Crystal record: SrLaAsSe (R3m)

The starting structure is a calculated one from the Alexandria database (agm005213411).

Method
The geometry is from HSE06 (VASP, 450 eV cutoff) under symmetry constraints. Single-point runs followed with RPA@r2SCAN (VASP). Values from r2SCAN (VASP) follow a separate relaxation.

Computing times, on virtual CPUs of a shared Intel Xeon server
Method | k-points | One run
HSE06 (VASP) | 4×4×4 | not given
r2SCAN (VASP) | 7×7×7 | not given
rSCAN (GPAW) | 7×7×7 | 9.4 min on 4 CPUs
HSEsol (VASP) | 4×4×4 | not given
RPA@r2SCAN (VASP) | n/a | not given
One run is the wall time to compute the 4-atom cell from scratch, at fixed geometry with those k-points, plus any analysis of its bands, orbitals and charges, which differs between methods. Semilocal runs correct the energies, forces and stresses of HSE06 (VASP) and HSEsol (VASP) for a coarse k-mesh, and a single run's time leaves them out. The RPA's time for a cell covers about twenty starts of its program, on the primitive cell and several k-meshes, which count as one run.

The RPA's numerical error is about 5 meV per atom in a crystal with a clear gap and 15 in one without, or at times three times that, so it doesn't resolve smaller differences. The HSE06 k-mesh is coarse, which can put its gap about 0.05 eV off.

Structure
{"space_group": "R3m (No. 160, hexagonal axes)", "abc_angstrom": [4.409, 4.409, 21.661], "angles": [90, 90, 120], "sites": [["As", "3a", 0, 0, 0.7531], ["Se", "3a", 0, 0, 0.2449], ["Sr", "3a", 0, 0, 0.0001], ["La", "3a", 0, 0, 0.493]]}

Properties
Property | Method and value
Band gap (eV) | HSE06 gives 1.41, r2SCAN gives 1.17
Formation energy (eV/atom) | HSE06 gives −1.983, r2SCAN gives −2.055, RPA@r2SCAN gives −1.939
Volume per atom (Å³) | HSE06 gives 30.39, r2SCAN gives 30.59
Bulk modulus (GPa) | HSE06 gives 53, r2SCAN gives 54
Harmonic-mean electron mass (m_e) | r2SCAN gives 0.366

In HSE06 the gap is indirect; the valence edge is mainly As p and Se p; the conduction edge is mainly La d and Sr d. PBEsol in the program Quantum ESPRESSO disagrees on the band gap, giving 0.67 eV. All-electron LDA in the program Elk disagrees on the band gap, giving 0.77 eV.

Stability
At 0 K, PBEsol in the program Quantum ESPRESSO finds no imaginary vibration at the zone centre.